Relaxed structures: HfZrH4

In HfZrH4, one Zr atom in 4 (site 2 of 2) was replaced by Ti, Nb or Ta. All runs used one cell of 24 atoms, in which the atoms and the lattice relaxed.

HfZrH4 (Imma), relaxed in r2SCAN+rVV10:
{"group": "Imma", "cell": {"a": 6.437, "b": 10.237, "c": 6.44}, "sites": [["H", "8h", 0, 0.123, 0.7533], ["H", "8h", 0, 0.1269, 0.247], ["H", "16j", 0.2468, 0.1251, 0.0036], ["Hf", "4a", 0, 0, 0], ["Hf", "4c", 0.25, 0.25, 0.25], ["Zr", "4b", 0, 0, 0.5], ["Zr", "4d", 0.25, 0.25, 0.75]]}

Ti substituting for Zr (site 2 of 2) in HfZrH4 (Imma), 1 in 4, relaxed in r2SCAN:
{"group": "C2/m", "cell": {"a": 11.969, "b": 6.41, "c": 6.415, "beta": 122.28}, "sites": [["H", "4i", 0.1176, 0.5, 0.361], ["H", "4i", 0.122, 0.5, 0.8776], ["H", "4i", 0.1227, 0, 0.369], ["H", "4i", 0.1264, 0, 0.8793], ["H", "8j", 0.12, 0.2561, 0.1166], ["H", "8j", 0.1247, 0.2533, 0.6287], ["Hf", "2a", 0, 0, 0], ["Hf", "2d", 0, 0.5, 0.5], ["Hf", "4e", 0.25, 0.25, 0], ["Ti", "2b", 0, 0.5, 0], ["Zr", "2c", 0, 0, 0.5], ["Zr", "4f", 0.25, 0.25, 0.5]]}

Ti substituting for Zr (site 2 of 2) in HfZrH4 (Imma), 1 in 4, relaxed in PBEsol:
{"group": "C2/m", "cell": {"a": 11.888, "b": 6.368, "c": 6.374, "beta": 122.24}, "sites": [["H", "4i", 0.1179, 0.5, 0.3599], ["H", "4i", 0.1214, 0.5, 0.8781], ["H", "4i", 0.1231, 0, 0.3698], ["H", "4i", 0.1261, 0, 0.8784], ["H", "8j", 0.1198, 0.2573, 0.1171], ["H", "8j", 0.1248, 0.2528, 0.6283], ["Hf", "2a", 0, 0, 0], ["Hf", "2d", 0, 0.5, 0.5], ["Hf", "4e", 0.25, 0.25, 0], ["Ti", "2b", 0, 0.5, 0], ["Zr", "2c", 0, 0, 0.5], ["Zr", "4f", 0.25, 0.25, 0.5]]}

Ti substituting for Zr (site 2 of 2) in HfZrH4 (Imma), 1 in 4, relaxed in r2SCAN+rVV10:
{"group": "C2/m", "cell": {"a": 11.94, "b": 6.393, "c": 6.399, "beta": 122.28}, "sites": [["H", "4i", 0.1176, 0.5, 0.3608], ["H", "4i", 0.1219, 0.5, 0.8776], ["H", "4i", 0.1227, 0, 0.3691], ["H", "4i", 0.1264, 0, 0.8793], ["H", "8j", 0.1199, 0.2563, 0.1165], ["H", "8j", 0.1248, 0.2533, 0.6287], ["Hf", "2a", 0, 0, 0], ["Hf", "2d", 0, 0.5, 0.5], ["Hf", "4e", 0.25, 0.25, 0], ["Ti", "2b", 0, 0.5, 0], ["Zr", "2c", 0, 0, 0.5], ["Zr", "4f", 0.25, 0.25, 0.5]]}

Nb substituting for Zr (site 2 of 2) in HfZrH4 (Imma), 1 in 4, relaxed in r2SCAN:
{"group": "C2/m", "cell": {"a": 11.951, "b": 6.443, "c": 6.46, "beta": 122.48}, "sites": [["H", "4i", 0.1191, 0.5, 0.3641], ["H", "4i", 0.1224, 0, 0.3687], ["H", "4i", 0.1232, 0.5, 0.8774], ["H", "4i", 0.1263, 0, 0.8788], ["H", "8j", 0.1216, 0.2547, 0.1184], ["H", "8j", 0.1249, 0.2531, 0.629], ["Hf", "2a", 0, 0, 0], ["Hf", "2d", 0, 0.5, 0.5], ["Hf", "4e", 0.25, 0.25, 0], ["Nb", "2b", 0, 0.5, 0], ["Zr", "2c", 0, 0, 0.5], ["Zr", "4f", 0.25, 0.25, 0.5]]}

Nb substituting for Zr (site 2 of 2) in HfZrH4 (Imma), 1 in 4, relaxed in PBEsol:
{"group": "C2/m", "cell": {"a": 11.842, "b": 6.423, "c": 6.436, "beta": 122.72}, "sites": [["H", "4i", 0.1195, 0.5, 0.3639], ["H", "4i", 0.1228, 0.5, 0.8775], ["H", "4i", 0.123, 0, 0.3697], ["H", "4i", 0.1261, 0, 0.8783], ["H", "8j", 0.1215, 0.2552, 0.1189], ["H", "8j", 0.1249, 0.2527, 0.6285], ["Hf", "2a", 0, 0, 0], ["Hf", "2d", 0, 0.5, 0.5], ["Hf", "4e", 0.25, 0.25, 0], ["Nb", "2b", 0, 0.5, 0], ["Zr", "2c", 0, 0, 0.5], ["Zr", "4f", 0.25, 0.25, 0.5]]}

Nb substituting for Zr (site 2 of 2) in HfZrH4 (Imma), 1 in 4, relaxed in r2SCAN+rVV10:
{"group": "C2/m", "cell": {"a": 11.927, "b": 6.425, "c": 6.442, "beta": 122.45}, "sites": [["H", "4i", 0.1192, 0.5, 0.3641], ["H", "4i", 0.1225, 0, 0.3687], ["H", "4i", 0.1232, 0.5, 0.8774], ["H", "4i", 0.1263, 0, 0.8788], ["H", "8j", 0.1217, 0.2546, 0.1185], ["H", "8j", 0.1249, 0.2531, 0.629], ["Hf", "2a", 0, 0, 0], ["Hf", "2d", 0, 0.5, 0.5], ["Hf", "4e", 0.25, 0.25, 0], ["Nb", "2b", 0, 0.5, 0], ["Zr", "2c", 0, 0, 0.5], ["Zr", "4f", 0.25, 0.25, 0.5]]}

Ta substituting for Zr (site 2 of 2) in HfZrH4 (Imma), 1 in 4, relaxed in r2SCAN:
{"group": "C2/m", "cell": {"a": 11.944, "b": 6.42, "c": 6.437, "beta": 122.21}, "sites": [["H", "4i", 0.1176, 0.5, 0.3595], ["H", "4i", 0.1216, 0.5, 0.8782], ["H", "4i", 0.1225, 0, 0.3681], ["H", "4i", 0.1264, 0, 0.8789], ["H", "8j", 0.1201, 0.2573, 0.1172], ["H", "8j", 0.125, 0.2534, 0.6295], ["Hf", "2a", 0, 0, 0], ["Hf", "2d", 0, 0.5, 0.5], ["Hf", "4e", 0.25, 0.25, 0], ["Ta", "2b", 0, 0.5, 0], ["Zr", "2c", 0, 0, 0.5], ["Zr", "4f", 0.25, 0.25, 0.5]]}

Ta substituting for Zr (site 2 of 2) in HfZrH4 (Imma), 1 in 4, relaxed in PBEsol:
{"group": "C2/m", "cell": {"a": 11.835, "b": 6.405, "c": 6.42, "beta": 122.52}, "sites": [["H", "4i", 0.1184, 0.5, 0.3605], ["H", "4i", 0.1216, 0.5, 0.8781], ["H", "4i", 0.123, 0, 0.3693], ["H", "4i", 0.1262, 0, 0.8783], ["H", "8j", 0.1204, 0.2571, 0.1181], ["H", "8j", 0.125, 0.2529, 0.6289], ["Hf", "2a", 0, 0, 0], ["Hf", "2d", 0, 0.5, 0.5], ["Hf", "4e", 0.25, 0.25, 0], ["Ta", "2b", 0, 0.5, 0], ["Zr", "2c", 0, 0, 0.5], ["Zr", "4f", 0.25, 0.25, 0.5]]}

Ta substituting for Zr (site 2 of 2) in HfZrH4 (Imma), 1 in 4, relaxed in r2SCAN+rVV10:
{"group": "C2/m", "cell": {"a": 11.916, "b": 6.402, "c": 6.421, "beta": 122.17}, "sites": [["H", "4i", 0.1177, 0.5, 0.3597], ["H", "4i", 0.1216, 0.5, 0.8781], ["H", "4i", 0.1225, 0, 0.3681], ["H", "4i", 0.1263, 0, 0.8788], ["H", "8j", 0.1202, 0.2572, 0.1174], ["H", "8j", 0.125, 0.2533, 0.6295], ["Hf", "2a", 0, 0, 0], ["Hf", "2d", 0, 0.5, 0.5], ["Hf", "4e", 0.25, 0.25, 0], ["Ta", "2b", 0, 0.5, 0], ["Zr", "2c", 0, 0, 0.5], ["Zr", "4f", 0.25, 0.25, 0.5]]}
